Relaxed structures: SiO2

The amount of Li in SiO2 was varied, by putting it in place of one Si atom in cells of 72, 36 and 18 atoms. In each cell the atoms and the lattice relaxed.

Li substituting for Si in SiO2 (P3221), 4.17% Li, spin-polarized, relaxed in r2SCAN:
{"group": "C2", "cell": {"a": 17.149, "b": 9.841, "c": 10.831, "beta": 90.21}, "sites": [["Li", "2b", 0, 0.2137, 0.5], ["O", "4c", 0.0291, 0.3316, 0.6199], ["O", "4c", 0.0382, 0.3229, 0.1062], ["O", "4c", 0.0382, 0.8328, 0.1054], ["O", "4c", 0.0398, 0.8349, 0.605], ["O", "4c", 0.0652, 0.6462, 0.4373], ["O", "4c", 0.0655, 0.1333, 0.937], ["O", "4c", 0.0667, 0.6441, 0.9381], ["O", "4c", 0.0789, 0.1033, 0.4377], ["O", "4c", 0.0999, 0.5291, 0.2262], ["O", "4c", 0.1058, 0.539, 0.7227], ["O", "4c", 0.1079, 0.0365, 0.7191], ["O", "4c", 0.111, 0.0321, 0.2176], ["O", "4c", 0.143, 0.2878, 0.7785], ["O", "4c", 0.1482, 0.7788, 0.2696], ["O", "4c", 0.1486, 0.7871, 0.7743], ["O", "4c", 0.149, 0.2805, 0.2761], ["O", "4c", 0.1768, 0.3861, 0.5579], ["O", "4c", 0.1824, 0.3934, 0.0629], ["O", "4c", 0.1858, 0.8876, 0.0543], ["O", "4c", 0.1873, 0.8895, 0.5561], ["O", "4c", 0.2102, 0.5774, 0.392], ["O", "4c", 0.2132, 0.5827, 0.8947], ["O", "4c", 0.2133, 0.0847, 0.8923], ["O", "4c", 0.2242, 0.0801, 0.3887], ["Si", "2a", 0, 0.2283, 0], ["Si", "2a", 0, 0.7371, 0], ["Si", "2b", 0, 0.741, 0.5], ["Si", "4c", 0.1121, 0.3865, 0.6678], ["Si", "4c", 0.1166, 0.3812, 0.1686], ["Si", "4c", 0.1207, 0.8805, 0.1612], ["Si", "4c", 0.1212, 0.8865, 0.6629], ["Si", "4c", 0.1303, 0.6327, 0.3316], ["Si", "4c", 0.1323, 0.1357, 0.8316], ["Si", "4c", 0.1334, 0.6382, 0.8325], ["Si", "4c", 0.1431, 0.1278, 0.3271], ["Si", "4c", 0.2438, 0.4817, 0.5008], ["Si", "4c", 0.2489, 0.4877, 0.003]]}

Li substituting for Si in SiO2 (P3221), 4.17% Li, spin-polarized, relaxed in PBEsol:
{"group": "C2", "cell": {"a": 17.441, "b": 9.921, "c": 10.858, "beta": 90.22}, "sites": [["Li", "2b", 0, 0.2038, 0.5], ["O", "4c", 0.0385, 0.3226, 0.612], ["O", "4c", 0.0387, 0.3253, 0.1059], ["O", "4c", 0.0402, 0.8364, 0.6034], ["O", "4c", 0.042, 0.837, 0.101], ["O", "4c", 0.0629, 0.6474, 0.932], ["O", "4c", 0.0635, 0.646, 0.4363], ["O", "4c", 0.0651, 0.1366, 0.9383], ["O", "4c", 0.0817, 0.1137, 0.4436], ["O", "4c", 0.0998, 0.527, 0.2276], ["O", "4c", 0.1053, 0.5324, 0.7236], ["O", "4c", 0.1068, 0.033, 0.7248], ["O", "4c", 0.1115, 0.0302, 0.2238], ["O", "4c", 0.1459, 0.2835, 0.7798], ["O", "4c", 0.1473, 0.776, 0.27], ["O", "4c", 0.1481, 0.7829, 0.7691], ["O", "4c", 0.1493, 0.2799, 0.2746], ["O", "4c", 0.1826, 0.394, 0.0629], ["O", "4c", 0.1827, 0.384, 0.5608], ["O", "4c", 0.1861, 0.8959, 0.556], ["O", "4c", 0.1895, 0.8898, 0.0612], ["O", "4c", 0.2081, 0.5777, 0.3946], ["O", "4c", 0.2092, 0.5854, 0.8969], ["O", "4c", 0.2121, 0.0831, 0.8963], ["O", "4c", 0.2259, 0.0837, 0.3857], ["Si", "2a", 0, 0.2315, 0], ["Si", "2a", 0, 0.7414, 0], ["Si", "2b", 0, 0.742, 0.5], ["Si", "4c", 0.1173, 0.3806, 0.1682], ["Si", "4c", 0.118, 0.3821, 0.6682], ["Si", "4c", 0.1206, 0.8873, 0.6619], ["Si", "4c", 0.1223, 0.8814, 0.1636], ["Si", "4c", 0.1293, 0.6313, 0.3327], ["Si", "4c", 0.1311, 0.6372, 0.8306], ["Si", "4c", 0.1322, 0.1332, 0.8349], ["Si", "4c", 0.1426, 0.1298, 0.3324], ["Si", "4c", 0.2455, 0.4857, 0.5023], ["Si", "4c", 0.2473, 0.4885, 0.0007]]}

Li substituting for Si in SiO2 (P3221), 8.33% Li, spin-polarized, relaxed in r2SCAN:
{"group": "C2", "cell": {"a": 10.786, "b": 9.833, "c": 10.125, "beta": 120.86}, "sites": [["Li", "2a", 0, 0.539, 0], ["O", "4c", 0.0532, 0.1603, 0.9086], ["O", "4c", 0.083, 0.6674, 0.9406], ["O", "4c", 0.1011, 0.8736, 0.777], ["O", "4c", 0.1106, 0.3669, 0.788], ["O", "4c", 0.1163, 0.1194, 0.6897], ["O", "4c", 0.1251, 0.718, 0.3548], ["O", "4c", 0.1313, 0.62, 0.717], ["O", "4c", 0.1322, 0.971, 0.1203], ["O", "4c", 0.1324, 0.2296, 0.3789], ["O", "4c", 0.151, 0.4455, 0.1644], ["O", "4c", 0.1592, 0.9142, 0.5479], ["O", "4c", 0.1882, 0.4197, 0.5856], ["Si", "2a", 0, 0.0654, 0], ["Si", "4c", 0.0368, 0.2186, 0.7524], ["Si", "4c", 0.0463, 0.7182, 0.7739], ["Si", "4c", 0.1765, 0.9668, 0.7075], ["Si", "4c", 0.2005, 0.4694, 0.744], ["Si", "4c", 0.2422, 0.8192, 0.485]]}

Li substituting for Si in SiO2 (P3221), 8.33% Li, spin-polarized, relaxed in PBEsol:
{"group": "C2", "cell": {"a": 10.921, "b": 9.934, "c": 10.568, "beta": 120.08}, "sites": [["Li", "2a", 0, 0.555, 0], ["O", "4c", 0.0209, 0.6569, 0.8688], ["O", "4c", 0.0514, 0.167, 0.9105], ["O", "4c", 0.0995, 0.1125, 0.692], ["O", "4c", 0.1064, 0.8551, 0.7601], ["O", "4c", 0.1221, 0.7106, 0.4139], ["O", "4c", 0.1252, 0.2505, 0.3628], ["O", "4c", 0.1274, 0.9771, 0.1157], ["O", "4c", 0.1298, 0.3583, 0.7989], ["O", "4c", 0.1332, 0.6024, 0.7012], ["O", "4c", 0.1532, 0.4804, 0.1553], ["O", "4c", 0.1746, 0.9367, 0.5605], ["O", "4c", 0.2136, 0.3972, 0.6061], ["Si", "2a", 0, 0.0723, 0], ["Si", "4c", 0.0348, 0.7058, 0.7299], ["Si", "4c", 0.0379, 0.2216, 0.76], ["Si", "4c", 0.1825, 0.9719, 0.7146], ["Si", "4c", 0.2138, 0.4581, 0.7481], ["Si", "4c", 0.2424, 0.8242, 0.5017]]}

Li substituting for Si in SiO2 (P3221), 16.7% Li, spin-polarized, relaxed in r2SCAN (doubtful: the cells may differ in a second way, such as a distortion that only some of them made, so their differences needn't come from the stated change):
18
Lattice="4.8941 0 0 -2.4471 4.2668 -0.0096 0 -0.0361 11.9021" pbc="T T T"
O 2.798 2.487 0.404
O 0.336 1.819 1.012
Si -1.138 2.037 1.63
O 3.256 0.779 2.504
O -1.211 3.069 2.872
Li 2.315 -0.012 3.967
O 1.236 1.173 5.053
O 0.809 3.463 5.421
Si 1.309 2.206 6.295
O 2.783 2.424 6.913
O 0.351 1.756 7.521
Si -1.135 1.966 8.114
O 3.234 0.582 8.755
O -1.101 3.098 9.267
Si 2.291 -0.03 9.918
O 1.346 1.109 10.56
O 0.787 3.624 11.072
Si 1.312 2.241 11.713

Li substituting for Si in SiO2 (P3221), 16.7% Li, spin-polarized, relaxed in PBEsol (doubtful: the cells may differ in a second way, such as a distortion that only some of them made, so their differences needn't come from the stated change):
18
Lattice="4.9363 0 0 -2.4682 4.3011 0.0274 0 0.0672 12.087" pbc="T T T"
O 2.791 2.465 0.421
O 0.306 1.795 1
Si -1.151 2.085 1.653
O 3.294 0.89 2.626
O -1.136 3.212 2.818
Li 2.307 0.022 4.029
O 1.332 1.134 5.267
O 0.826 3.456 5.46
Si 1.317 2.261 6.432
O 2.774 2.551 7.085
O 0.323 1.881 7.664
Si -1.161 2.095 8.276
O 3.263 0.702 8.924
O -1.111 3.235 9.429
Si 2.314 0.056 10.073
O 1.357 1.178 10.743
O 0.795 3.711 11.248
Si 1.307 2.318 11.897
